Relaxed structures: Ti2TaC

Hydrostatic pressure was applied to Ti2TaC. The atoms and the lattice relaxed at each pressure.

Ti2TaC (P63/mmc), unstable to distortion according to a learned potential, relaxed in r2SCAN (our DFT code):
{"group": "P6_3/mmc", "cell": {"a": 2.997, "c": 14.687}, "sites": [["C", "2a", 0, 0, 0], ["Ta", "2c", "1/3", "2/3", 0.25], ["Ti", "4f", "1/3", "2/3", 0.5817]]}

Ti2TaC (P63/mmc), unstable to distortion according to a learned potential, relaxed in r2SCAN+SOC (our DFT code):
{"group": "P6_3/mmc", "cell": {"a": 2.999, "c": 14.667}, "sites": [["C", "2a", 0, 0, 0], ["Ta", "2c", "1/3", "2/3", 0.25], ["Ti", "4f", "1/3", "2/3", 0.5818]]}

Ti2TaC (P63/mmc), unstable to distortion according to a learned potential, relaxed in HSE03 (our DFT code):
{"group": "P6_3/mmc", "cell": {"a": 2.99, "c": 14.675}, "sites": [["C", "2a", 0, 0, 0], ["Ta", "2c", "1/3", "2/3", 0.25], ["Ti", "4f", "1/3", "2/3", 0.5813]]}

Ti2TaC (P63/mmc), unstable to distortion according to a learned potential, relaxed in rev-vdW-DF2 (CP2K):
{"group": "P6_3/mmc", "cell": {"a": 2.992, "c": 14.673}, "sites": [["C", "2a", 0, 0, 0], ["Ta", "2c", "1/3", "2/3", 0.25], ["Ti", "4f", "1/3", "2/3", 0.5822]]}

Ti2TaC (P63/mmc), at 5 GPa, relaxed in r2SCAN (our DFT code):
{"group": "P6_3/mmc", "cell": {"a": 2.973, "c": 14.529}, "sites": [["C", "2a", 0, 0, 0], ["Ta", "2c", "1/3", "2/3", 0.25], ["Ti", "4f", "1/3", "2/3", 0.5825]]}

Ti2TaC (P63/mmc), at 5 GPa, relaxed in PBEsol (our DFT code):
{"group": "P6_3/mmc", "cell": {"a": 2.945, "c": 14.438}, "sites": [["C", "2a", 0, 0, 0], ["Ta", "2c", "1/3", "2/3", 0.25], ["Ti", "4f", "1/3", "2/3", 0.5826]]}

Ti2TaC (P63/mmc), at 5 GPa, relaxed in r2SCAN+SOC (our DFT code):
{"group": "P6_3/mmc", "cell": {"a": 2.974, "c": 14.511}, "sites": [["C", "2a", 0, 0, 0], ["Ta", "2c", "1/3", "2/3", 0.25], ["Ti", "4f", "1/3", "2/3", 0.5826]]}

Ti2TaC (P63/mmc), at 5 GPa, relaxed in HSE06 (our DFT code):
{"group": "P6_3/mmc", "cell": {"a": 2.965, "c": 14.509}, "sites": [["C", "2a", 0, 0, 0], ["Ta", "2c", "1/3", "2/3", 0.25], ["Ti", "4f", "1/3", "2/3", 0.582]]}

Ti2TaC (P63/mmc), at 5 GPa, relaxed in HSE03 (our DFT code):
{"group": "P6_3/mmc", "cell": {"a": 2.966, "c": 14.518}, "sites": [["C", "2a", 0, 0, 0], ["Ta", "2c", "1/3", "2/3", 0.25], ["Ti", "4f", "1/3", "2/3", 0.582]]}

Ti2TaC (P63/mmc), at 10 GPa, relaxed in r2SCAN (our DFT code):
{"group": "P6_3/mmc", "cell": {"a": 2.951, "c": 14.39}, "sites": [["C", "2a", 0, 0, 0], ["Ta", "2c", "1/3", "2/3", 0.25], ["Ti", "4f", "1/3", "2/3", 0.5831]]}

Ti2TaC (P63/mmc), at 10 GPa, relaxed in PBEsol (our DFT code):
{"group": "P6_3/mmc", "cell": {"a": 2.923, "c": 14.3}, "sites": [["C", "2a", 0, 0, 0], ["Ta", "2c", "1/3", "2/3", 0.25], ["Ti", "4f", "1/3", "2/3", 0.5833]]}

Ti2TaC (P63/mmc), at 10 GPa, relaxed in r2SCAN+SOC (our DFT code):
{"group": "P6_3/mmc", "cell": {"a": 2.952, "c": 14.374}, "sites": [["C", "2a", 0, 0, 0], ["Ta", "2c", "1/3", "2/3", 0.25], ["Ti", "4f", "1/3", "2/3", 0.5833]]}

Ti2TaC (P63/mmc), at 10 GPa, relaxed in HSE06 (our DFT code):
{"group": "P6_3/mmc", "cell": {"a": 2.944, "c": 14.375}, "sites": [["C", "2a", 0, 0, 0], ["Ta", "2c", "1/3", "2/3", 0.25], ["Ti", "4f", "1/3", "2/3", 0.5826]]}

Ti2TaC (P63/mmc), at 10 GPa, relaxed in HSE03 (our DFT code):
{"group": "P6_3/mmc", "cell": {"a": 2.945, "c": 14.382}, "sites": [["C", "2a", 0, 0, 0], ["Ta", "2c", "1/3", "2/3", 0.25], ["Ti", "4f", "1/3", "2/3", 0.5826]]}

Ti2TaC (P63/mmc), at 15 GPa, relaxed in r2SCAN (our DFT code):
{"group": "P6_3/mmc", "cell": {"a": 2.93, "c": 14.272}, "sites": [["C", "2a", 0, 0, 0], ["Ta", "2c", "1/3", "2/3", 0.25], ["Ti", "4f", "1/3", "2/3", 0.5837]]}

Ti2TaC (P63/mmc), at 15 GPa, relaxed in PBEsol (our DFT code):
{"group": "P6_3/mmc", "cell": {"a": 2.903, "c": 14.176}, "sites": [["C", "2a", 0, 0, 0], ["Ta", "2c", "1/3", "2/3", 0.25], ["Ti", "4f", "1/3", "2/3", 0.5839]]}

Ti2TaC (P63/mmc), at 15 GPa, relaxed in r2SCAN+SOC (our DFT code):
{"group": "P6_3/mmc", "cell": {"a": 2.931, "c": 14.251}, "sites": [["C", "2a", 0, 0, 0], ["Ta", "2c", "1/3", "2/3", 0.25], ["Ti", "4f", "1/3", "2/3", 0.5838]]}

Ti2TaC (P63/mmc), at 15 GPa, relaxed in HSE06 (our DFT code):
{"group": "P6_3/mmc", "cell": {"a": 2.924, "c": 14.259}, "sites": [["C", "2a", 0, 0, 0], ["Ta", "2c", "1/3", "2/3", 0.25], ["Ti", "4f", "1/3", "2/3", 0.5832]]}

Ti2TaC (P63/mmc), at 15 GPa, relaxed in HSE03 (our DFT code):
{"group": "P6_3/mmc", "cell": {"a": 2.925, "c": 14.263}, "sites": [["C", "2a", 0, 0, 0], ["Ta", "2c", "1/3", "2/3", 0.25], ["Ti", "4f", "1/3", "2/3", 0.5832]]}

Ti2TaC (P63/mmc), at 20 GPa, relaxed in r2SCAN (our DFT code):
{"group": "P6_3/mmc", "cell": {"a": 2.91, "c": 14.161}, "sites": [["C", "2a", 0, 0, 0], ["Ta", "2c", "1/3", "2/3", 0.25], ["Ti", "4f", "1/3", "2/3", 0.5842]]}

Ti2TaC (P63/mmc), at 20 GPa, relaxed in PBEsol (our DFT code):
{"group": "P6_3/mmc", "cell": {"a": 2.885, "c": 14.063}, "sites": [["C", "2a", 0, 0, 0], ["Ta", "2c", "1/3", "2/3", 0.25], ["Ti", "4f", "1/3", "2/3", 0.5845]]}

Ti2TaC (P63/mmc), at 20 GPa, relaxed in r2SCAN+SOC (our DFT code):
{"group": "P6_3/mmc", "cell": {"a": 2.912, "c": 14.139}, "sites": [["C", "2a", 0, 0, 0], ["Ta", "2c", "1/3", "2/3", 0.25], ["Ti", "4f", "1/3", "2/3", 0.5843]]}

Ti2TaC (P63/mmc), at 20 GPa, relaxed in HSE06 (our DFT code):
{"group": "P6_3/mmc", "cell": {"a": 2.906, "c": 14.148}, "sites": [["C", "2a", 0, 0, 0], ["Ta", "2c", "1/3", "2/3", 0.25], ["Ti", "4f", "1/3", "2/3", 0.5836]]}

Ti2TaC (P63/mmc), at 20 GPa, relaxed in HSE03 (our DFT code):
{"group": "P6_3/mmc", "cell": {"a": 2.906, "c": 14.151}, "sites": [["C", "2a", 0, 0, 0], ["Ta", "2c", "1/3", "2/3", 0.25], ["Ti", "4f", "1/3", "2/3", 0.5837]]}

Ti2TaC (P63/mmc), at 20 GPa, relaxed in rev-vdW-DF2 (CP2K):
{"group": "P6_3/mmc", "cell": {"a": 2.904, "c": 14.13}, "sites": [["C", "2a", 0, 0, 0], ["Ta", "2c", "1/3", "2/3", 0.25], ["Ti", "4f", "1/3", "2/3", 0.5848]]}
